Relaxed structures: Ag2O

A uniaxial stress strained Ag2O along [110]. Positive strain is tensile. The atoms and the rest of the lattice relaxed, so that the only stress is the imposed one.

Ag2O (Pn-3m), -0.75% uniaxial strain along [110], relaxed in PBEsol (VASP):
{"group": "Cmme", "cell": {"a": 6.602, "b": 6.711, "c": 4.699}, "sites": [["Ag", "4d", 0, 0, 0.5], ["Ag", "4e", 0.25, 0.25, 0], ["O", "4g", 0, 0.25, 0.7461]]}

Ag2O (Pn-3m), +0.75% uniaxial strain along [110], relaxed in PBEsol (VASP):
{"group": "Cmme", "cell": {"a": 6.622, "b": 6.702, "c": 4.688}, "sites": [["Ag", "4d", 0, 0, 0.5], ["Ag", "4e", 0.25, 0.25, 0], ["O", "4g", 0, 0.25, 0.7472]]}

Ag2O (Pn-3m), +1.5% uniaxial strain along [110], relaxed in PBEsol (VASP):
{"group": "Cmme", "cell": {"a": 6.446, "b": 6.752, "c": 4.773}, "sites": [["Ag", "4d", 0, 0, 0.5], ["Ag", "4e", 0.25, 0.25, 0], ["O", "4g", 0, 0.25, 0.7394]]}

Ag2O (Pn-3m), +1.5% uniaxial strain along [110], other dimensions held, relaxed in PBEsol (VASP):
{"group": "Cmme", "cell": {"a": 6.652, "b": 6.752, "c": 4.704}, "sites": [["Ag", "4d", 0, 0, 0.5], ["Ag", "4e", 0.25, 0.25, 0], ["O", "4g", 0, 0.25, 0.7465]]}
